Relaxed structures: Pb3HfTi2O9

Hydrostatic pressure was applied to Pb3HfTi2O9. The atoms and the lattice relaxed at each pressure.

Pb3HfTi2O9 (Cmmm), at 3 GPa, relaxed in r2SCAN:
{"group": "Cmmm", "cell": {"a": 5.629, "b": 16.87, "c": 4.003}, "sites": [["Hf", "2c", 0, 0.5, 0.5], ["O", "2b", 0, 0.5, 0], ["O", "4f", 0.25, 0.25, 0.5], ["O", "4i", 0, 0.1724, 0], ["O", "8q", 0.2377, 0.0861, 0.5], ["Pb", "2a", 0, 0, 0], ["Pb", "4i", 0, 0.3227, 0], ["Ti", "4j", 0, 0.1661, 0.5]]}

Pb3HfTi2O9 (Cmmm), at 3 GPa, relaxed in PBEsol:
{"group": "Cmmm", "cell": {"a": 5.604, "b": 16.803, "c": 3.989}, "sites": [["Hf", "2c", 0, 0.5, 0.5], ["O", "2b", 0, 0.5, 0], ["O", "4f", 0.25, 0.25, 0.5], ["O", "4i", 0, 0.1722, 0], ["O", "8q", 0.2381, 0.0862, 0.5], ["Pb", "2a", 0, 0, 0], ["Pb", "4i", 0, 0.3235, 0], ["Ti", "4j", 0, 0.1665, 0.5]]}

Pb3HfTi2O9 (Cmmm), at 6 GPa, relaxed in r2SCAN:
{"group": "Cmmm", "cell": {"a": 5.599, "b": 16.782, "c": 3.983}, "sites": [["Hf", "2c", 0, 0.5, 0.5], ["O", "2b", 0, 0.5, 0], ["O", "4f", 0.25, 0.25, 0.5], ["O", "4i", 0, 0.1722, 0], ["O", "8q", 0.2381, 0.0862, 0.5], ["Pb", "2a", 0, 0, 0], ["Pb", "4i", 0, 0.3237, 0], ["Ti", "4j", 0, 0.1665, 0.5]]}

Pb3HfTi2O9 (Cmmm), at 12 GPa, relaxed in r2SCAN:
{"group": "Cmmm", "cell": {"a": 5.547, "b": 16.626, "c": 3.948}, "sites": [["Hf", "2c", 0, 0.5, 0.5], ["O", "2b", 0, 0.5, 0], ["O", "4f", 0.25, 0.25, 0.5], ["O", "4i", 0, 0.1719, 0], ["O", "8q", 0.2387, 0.0864, 0.5], ["Pb", "2a", 0, 0, 0], ["Pb", "4i", 0, 0.3253, 0], ["Ti", "4j", 0, 0.1671, 0.5]]}

Pb3HfTi2O9 (Cmmm), at 12 GPa, relaxed in PBEsol:
{"group": "Cmmm", "cell": {"a": 5.523, "b": 16.56, "c": 3.934}, "sites": [["Hf", "2c", 0, 0.5, 0.5], ["O", "2b", 0, 0.5, 0], ["O", "4f", 0.25, 0.25, 0.5], ["O", "4i", 0, 0.1718, 0], ["O", "8q", 0.2389, 0.0865, 0.5], ["Pb", "2a", 0, 0, 0], ["Pb", "4i", 0, 0.326, 0], ["Ti", "4j", 0, 0.1676, 0.5]]}
